Relaxed structures: LaFe2Ga2

In LaFe2Ga2, every Fe atom was replaced by Mn, Co or Ni. Each began in the structure of LaFe2Ga2, and the atoms and the lattice relaxed within its symmetry.

LaFe2Ga2 (I4/mmm), spin-polarized, relaxed in r2SCAN (our DFT code):
{"group": "I4/mmm", "cell": {"a": 4.034, "c": 11.497}, "sites": [["Fe", "4d", 0, 0.5, 0.25], ["Ga", "4e", 0, 0, 0.378], ["La", "2a", 0, 0, 0]]}

LaFe2Ga2 (I4/mmm), spin-polarized, relaxed in PBEsol (our DFT code):
{"group": "I4/mmm", "cell": {"a": 3.896, "c": 11.382}, "sites": [["Fe", "4d", 0, 0.5, 0.25], ["Ga", "4e", 0, 0, 0.3768], ["La", "2a", 0, 0, 0]]}

LaFe2Ga2 (I4/mmm), spin-polarized, relaxed in optPBE-vdW (VASP):
{"group": "I4/mmm", "cell": {"a": 3.973, "c": 11.573}, "sites": [["Fe", "4d", 0, 0.5, 0.25], ["Ga", "4e", 0, 0, 0.376], ["La", "2a", 0, 0, 0]]}

LaFe2Ga2 (I4/mmm), spin-polarized, relaxed in r2SCAN+rVV10 (our DFT code):
{"group": "I4/mmm", "cell": {"a": 4.009, "c": 11.469}, "sites": [["Fe", "4d", 0, 0.5, 0.25], ["Ga", "4e", 0, 0, 0.3784], ["La", "2a", 0, 0, 0]]}

LaFe2Ga2 (I4/mmm), spin-polarized, relaxed in HSE06 (our DFT code):
{"group": "I4/mmm", "cell": {"a": 4.115, "c": 11.581}, "sites": [["Fe", "4d", 0, 0.5, 0.25], ["Ga", "4e", 0, 0, 0.3829], ["La", "2a", 0, 0, 0]]}

LaMn2Ga2 (I4/mmm), spin-polarized, not the ground state, relaxed in r2SCAN+rVV10 (our DFT code):
{"group": "I4/mmm", "cell": {"a": 4.291, "c": 11.036}, "sites": [["Ga", "4e", 0, 0, 0.3813], ["La", "2a", 0, 0, 0], ["Mn", "4d", 0, 0.5, 0.25]]}

LaCo2Ga2 (I4/mmm), relaxed in PBEsol (our DFT code):
{"group": "I4/mmm", "cell": {"a": 4.117, "c": 9.86}, "sites": [["Co", "4d", 0, 0.5, 0.25], ["Ga", "4e", 0, 0, 0.3633], ["La", "2a", 0, 0, 0]]}

LaCo2Ga2 (I4/mmm), relaxed in r2SCAN+rVV10 (our DFT code):
{"group": "I4/mmm", "cell": {"a": 4.136, "c": 9.941}, "sites": [["Co", "4d", 0, 0.5, 0.25], ["Ga", "4e", 0, 0, 0.3606], ["La", "2a", 0, 0, 0]]}

LaCo2Ga2 (I4/mmm), relaxed in HSE06 (our DFT code):
{"group": "I4/mmm", "cell": {"a": 4.196, "c": 9.77}, "sites": [["Co", "4d", 0, 0.5, 0.25], ["Ga", "4e", 0, 0, 0.3561], ["La", "2a", 0, 0, 0]]}

LaNi2Ga2 (I4/mmm), unstable to distortion according to a learned potential, relaxed in optPBE-vdW (VASP):
{"group": "I4/mmm", "cell": {"a": 4.3, "c": 9.793}, "sites": [["Ga", "4e", 0, 0, 0.3612], ["La", "2a", 0, 0, 0], ["Ni", "4d", 0, 0.5, 0.25]]}

LaNi2Ga2 (I4/mmm), unstable to distortion according to a learned potential, relaxed in r2SCAN+rVV10 (our DFT code):
{"group": "I4/mmm", "cell": {"a": 4.211, "c": 9.811}, "sites": [["Ga", "4e", 0, 0, 0.3606], ["La", "2a", 0, 0, 0], ["Ni", "4d", 0, 0.5, 0.25]]}
